Relaxed structures: CaPdZn11

In CaPdZn11, one Zn atom in 22 (next to 1 Ca, 1 Pd and 12 Zn) was replaced by Al, Cu or Ag. All runs used one cell of 26 atoms, in which the atoms and the lattice relaxed.

CaPdZn11 (P-1), relaxed in r2SCAN:
{"group": "P-1", "cell": {"a": 5.132, "b": 6.702, "c": 6.802, "alpha": 81.95, "beta": 68.03, "gamma": 67.96}, "sites": [["Ca", "1a", 0, 0, 0], ["Pd", "1c", 0, 0.5, 0], ["Zn", "1b", 0, 0, 0.5], ["Zn", "1e", 0.5, 0.5, 0], ["Zn", "1f", 0.5, 0, 0.5], ["Zn", "2i", 0.0055, 0.356, 0.6484], ["Zn", "2i", 0.2798, 0.2202, 0.224], ["Zn", "2i", 0.3427, 0.6438, 0.6482], ["Zn", "2i", 0.4968, 0.7799, 0.2237]]}

CaPdZn11 (P-1), relaxed in PBEsol:
{"group": "P-1", "cell": {"a": 5.105, "b": 6.669, "c": 6.763, "alpha": 81.94, "beta": 68.01, "gamma": 67.95}, "sites": [["Ca", "1a", 0, 0, 0], ["Pd", "1c", 0, 0.5, 0], ["Zn", "1b", 0, 0, 0.5], ["Zn", "1e", 0.5, 0.5, 0], ["Zn", "1f", 0.5, 0, 0.5], ["Zn", "2i", 0.0057, 0.3556, 0.6488], ["Zn", "2i", 0.2813, 0.2188, 0.2225], ["Zn", "2i", 0.3426, 0.6443, 0.6487], ["Zn", "2i", 0.4969, 0.7814, 0.2221]]}

CaPdZn11 (P-1), relaxed in HSE06:
{"group": "P-1", "cell": {"a": 5.205, "b": 6.819, "c": 6.902, "alpha": 81.91, "beta": 68.02, "gamma": 67.9}, "sites": [["Ca", "1a", 0, 0, 0], ["Pd", "1c", 0, 0.5, 0], ["Zn", "1b", 0, 0, 0.5], ["Zn", "1e", 0.5, 0.5, 0], ["Zn", "1f", 0.5, 0, 0.5], ["Zn", "2i", 0.0067, 0.356, 0.6506], ["Zn", "2i", 0.2786, 0.22, 0.222], ["Zn", "2i", 0.34, 0.644, 0.6505], ["Zn", "2i", 0.4999, 0.2199, 0.7784]]}

Al substituting for Zn (next to 1 Ca, 1 Pd and 12 Zn) in CaPdZn11 (P-1), 1 in 22, relaxed in r2SCAN:
26
Lattice="-2.6968 -0.0028 -6.1864 -2.5641 6.3179 0.0381 7.5546 -0.0048 -6.3254" pbc="T T T"
Al 4.831 2.21 -10.258
Zn 2.273 4.093 -10.259
Pd 3.663 0.037 -9.409
Zn -1.472 6.307 -9.309
Zn 2.385 2.223 -8.465
Zn -0.118 4.099 -8.438
Zn -0.147 1.405 -7.592
Zn 4.971 1.391 -7.626
Zn -2.712 4.886 -7.566
Zn 2.391 4.9 -7.63
Ca 2.42 -0.004 -6.255
Zn 3.702 3.165 -6.278
Zn -1.416 3.146 -6.207
Zn 1.143 3.155 -6.231
Zn 4.993 1.41 -4.939
Zn 2.451 4.91 -4.888
Zn -0.122 1.41 -4.842
Zn -2.667 4.904 -4.813
Zn 2.43 2.219 -4.039
Zn -0.116 4.096 -4.008
Pd -1.337 6.313 -3.093
Zn -3.893 6.301 -3.037
Zn 0.015 2.215 -2.22
Zn -2.56 4.094 -2.177
Zn -1.286 3.17 0.016
Ca -2.554 6.307 0.024

Al substituting for Zn (next to 1 Ca, 1 Pd and 12 Zn) in CaPdZn11 (P-1), 1 in 22, relaxed in PBEsol:
26
Lattice="-2.6847 -0.002 -6.159 -2.5502 6.2789 0.0361 7.5201 -0.0003 -6.2972" pbc="T T T"
Al 4.809 2.2 -10.213
Zn 2.266 4.074 -10.218
Pd 3.647 0.04 -9.366
Zn -1.463 6.271 -9.269
Zn 2.372 2.209 -8.425
Zn -0.116 4.079 -8.4
Zn 4.949 1.373 -7.581
Zn 2.383 4.879 -7.591
Zn -0.146 1.388 -7.549
Zn -2.698 4.868 -7.526
Zn 3.685 3.147 -6.252
Ca 2.41 -0.002 -6.227
Zn -1.409 3.129 -6.182
Zn 1.138 3.139 -6.204
Zn 4.968 1.396 -4.923
Zn 2.443 4.893 -4.877
Zn -0.121 1.393 -4.83
Zn -2.652 4.888 -4.806
Zn 2.416 2.205 -4.025
Zn -0.11 4.075 -3.995
Pd -1.328 6.276 -3.083
Zn -3.872 6.259 -3.024
Zn 0.015 2.2 -2.208
Zn -2.544 4.076 -2.163
Zn -1.281 3.151 0.013
Ca -2.541 6.269 0.024

Al substituting for Zn (next to 1 Ca, 1 Pd and 12 Zn) in CaPdZn11 (P-1), 1 in 22, relaxed in HSE06:
26
Lattice="-2.7242 0.0005 -6.2833 -2.6027 6.4092 0.0408 7.6694 -0.0065 -6.4412" pbc="T T T"
Al 4.91 2.223 -10.435
Zn 2.307 4.17 -10.429
Pd 3.732 0.051 -9.572
Zn -1.481 6.403 -9.459
Zn 2.436 2.246 -8.608
Zn -0.102 4.178 -8.579
Zn 5.04 1.402 -7.761
Zn 2.422 4.984 -7.763
Zn -0.147 1.41 -7.711
Zn -2.755 4.968 -7.685
Ca 2.462 -0.003 -6.359
Zn 3.762 3.213 -6.387
Zn -1.426 3.19 -6.302
Zn 1.167 3.203 -6.336
Zn 5.081 1.422 -5.026
Zn 2.502 5.002 -4.981
Zn -0.107 1.42 -4.918
Zn -2.689 4.981 -4.886
Zn 2.458 2.235 -4.107
Zn -0.117 4.17 -4.072
Zn -3.945 6.395 -3.085
Pd -1.355 6.4 -3.143
Zn 0.034 2.234 -2.258
Zn -2.589 4.152 -2.228
Zn -1.304 3.211 0.02
Ca -2.592 6.399 0.028

Cu substituting for Zn (next to 1 Ca, 1 Pd and 12 Zn) in CaPdZn11 (P-1), 1 in 22, relaxed in r2SCAN:
26
Lattice="-2.6921 0.0085 -6.1924 -2.5663 6.3081 0.0295 7.4946 -0.023 -6.3111" pbc="T T T"
Ca 4.796 -0.001 -12.484
Zn 3.533 3.12 -12.47
Zn 2.271 4.064 -10.258
Pd 1.027 6.26 -9.338
Zn 2.495 2.213 -8.484
Zn -0.196 4.078 -8.425
Zn 4.931 1.409 -7.687
Zn -0.177 1.417 -7.603
Zn 2.375 4.886 -7.613
Zn -2.739 4.918 -7.549
Ca 2.408 0 -6.25
Zn 1.12 3.138 -6.251
Zn 3.673 3.124 -6.255
Zn -1.442 3.149 -6.199
Zn -0.146 1.419 -4.853
Zn 5.011 1.402 -4.881
Zn 2.4 4.865 -4.878
Zn -2.698 4.89 -4.819
Zn 2.395 2.21 -4.039
Cu -2.644 2.262 -4
Zn -0.231 4.069 -4.006
Zn 3.737 -0.012 -3.164
Zn -1.37 0.035 -3.122
Pd 1.186 -0.002 -3.125
Zn -0.029 2.223 -2.219
Zn -2.574 4.081 -2.189

Cu substituting for Zn (next to 1 Ca, 1 Pd and 12 Zn) in CaPdZn11 (P-1), 1 in 22, relaxed in PBEsol:
26
Lattice="-2.6798 0.0059 -6.1576 -2.5518 6.2686 0.0307 7.4582 -0.0218 -6.2746" pbc="T T T"
Ca 4.773 -0.003 -12.414
Zn 3.516 3.099 -12.398
Zn 2.259 4.04 -10.201
Pd 1.023 6.221 -9.284
Zn 2.472 2.195 -8.433
Zn -0.188 4.053 -8.373
Zn -0.175 1.398 -7.55
Zn 4.905 1.396 -7.637
Zn 2.367 4.869 -7.559
Zn -2.724 4.893 -7.495
Ca 2.395 -0.001 -6.214
Zn -1.434 3.126 -6.16
Zn 1.115 3.118 -6.214
Zn 3.656 3.106 -6.22
Zn 4.986 1.381 -4.867
Zn 2.39 4.845 -4.858
Zn -0.145 1.398 -4.834
Zn -2.682 4.862 -4.794
Cu -2.642 2.24 -3.979
Zn 2.385 2.193 -4.017
Zn -0.222 4.046 -3.984
Zn -1.364 0.037 -3.105
Pd 1.18 -0.002 -3.106
Zn 1.167 6.256 -3.116
Zn -0.025 2.206 -2.202
Zn -2.559 4.056 -2.176

Cu substituting for Zn (next to 1 Ca, 1 Pd and 12 Zn) in CaPdZn11 (P-1), 1 in 22, relaxed in HSE06:
26
Lattice="-2.7213 0.0137 -6.2947 -2.6075 6.3979 0.0306 7.6138 -0.0243 -6.4318" pbc="T T T"
Ca 4.886 0.005 -12.706
Zn 3.6 3.172 -12.694
Zn 2.29 4.14 -10.439
Zn 6.227 0.015 -9.606
Pd 1.05 6.356 -9.499
Zn 2.533 2.232 -8.634
Zn -0.178 4.155 -8.57
Zn 5.004 1.418 -7.828
Zn 2.405 4.97 -7.752
Zn -0.183 1.422 -7.727
Zn -2.779 5.001 -7.679
Ca 2.454 0.001 -6.362
Zn 1.144 3.185 -6.36
Zn 3.733 3.168 -6.376
Zn -1.454 3.197 -6.302
Zn 5.106 1.413 -4.972
Zn 2.455 4.955 -4.975
Zn -0.124 1.429 -4.936
Zn -2.723 4.977 -4.904
Zn 2.434 2.224 -4.114
Cu -2.682 2.283 -4.076
Zn -0.224 4.14 -4.077
Pd -1.398 6.39 -3.152
Zn 1.19 6.385 -3.193
Zn -0.003 2.239 -2.258
Zn -2.61 4.162 -2.22

Ag substituting for Zn (next to 1 Ca, 1 Pd and 12 Zn) in CaPdZn11 (P-1), 1 in 22, relaxed in r2SCAN:
26
Lattice="-2.6914 0.0207 -6.2252 -2.5629 6.3308 0.016 7.5277 0.008 -6.3597" pbc="T T T"
Ca 4.826 0.043 -12.556
Zn 2.296 4.107 -10.334
Zn 3.607 6.337 -9.457
Pd 1.042 6.285 -9.386
Zn 2.471 2.226 -8.531
Zn -0.169 4.11 -8.495
Zn -0.172 1.432 -7.65
Zn 4.95 1.379 -7.679
Zn 2.404 4.913 -7.671
Zn -2.731 4.964 -7.623
Zn -1.407 3.219 -6.294
Zn 1.144 3.167 -6.303
Zn 3.691 3.151 -6.31
Ca -0.136 6.344 -6.281
Zn -0.101 1.428 -4.905
Zn 5.004 1.42 -4.922
Zn 2.426 4.903 -4.925
Zn -2.684 4.987 -4.917
Zn 2.409 2.226 -4.077
Zn -0.176 4.104 -4.054
Ag -2.628 2.316 -4.003
Zn 1.188 6.332 -3.175
Pd -1.361 6.335 -3.144
Zn -0.02 2.225 -2.244
Zn -2.576 4.197 -2.116
Zn -1.287 3.17 -0.018

Ag substituting for Zn (next to 1 Ca, 1 Pd and 12 Zn) in CaPdZn11 (P-1), 1 in 22, relaxed in PBEsol:
26
Lattice="-2.6763 0.0155 -6.1908 -2.5465 6.2948 0.0201 7.4814 0.0045 -6.3227" pbc="T T T"
Ca 4.796 0.033 -12.487
Zn 2.287 4.078 -10.276
Zn 3.583 6.3 -9.403
Pd 1.036 6.24 -9.332
Zn 2.458 2.205 -8.481
Zn -0.164 4.082 -8.442
Zn -0.169 1.413 -7.6
Zn 4.917 1.365 -7.634
Zn -2.716 4.942 -7.565
Zn 2.391 4.894 -7.612
Ca 2.41 0.009 -6.26
Zn 1.137 3.144 -6.263
Zn 3.67 3.129 -6.269
Zn -1.4 3.195 -6.256
Zn -0.106 1.407 -4.885
Zn 4.979 1.395 -4.905
Zn 2.411 4.879 -4.901
Zn -2.666 4.954 -4.885
Zn 2.397 2.209 -4.054
Ag -2.619 2.298 -3.979
Zn -0.186 4.081 -4.027
Zn 1.181 6.292 -3.153
Pd 1.193 0.009 -3.14
Zn -0.025 2.21 -2.226
Zn -2.561 4.17 -2.106
Zn -1.277 3.15 -0.015

Ag substituting for Zn (next to 1 Ca, 1 Pd and 12 Zn) in CaPdZn11 (P-1), 1 in 22, relaxed in HSE06:
26
Lattice="-2.7184 0.0209 -6.3245 -2.598 6.4263 0.0204 7.6338 0.0052 -6.4744" pbc="T T T"
Ca 4.906 0.041 -12.771
Zn 2.32 4.18 -10.507
Zn 3.661 6.436 -9.621
Pd 1.064 6.378 -9.542
Zn 2.518 2.241 -8.676
Zn -0.15 4.189 -8.631
Zn -0.177 1.437 -7.771
Zn 5.013 1.393 -7.822
Zn 2.432 4.999 -7.801
Zn -2.769 5.05 -7.74
Zn 1.167 3.212 -6.405
Zn 3.747 3.197 -6.423
Zn -1.42 3.265 -6.392
Ca -0.133 6.439 -6.383
Zn -0.087 1.439 -4.981
Zn 5.093 1.428 -5.01
Zn 2.476 4.993 -5.015
Zn -2.703 5.063 -4.983
Zn 2.444 2.241 -4.147
Ag -2.662 2.34 -4.072
Zn -0.183 4.179 -4.117
Pd -1.376 6.429 -3.192
Zn 1.206 6.423 -3.226
Zn -0.004 2.243 -2.278
Zn -2.603 4.27 -2.16
Zn -1.305 3.216 -0.015
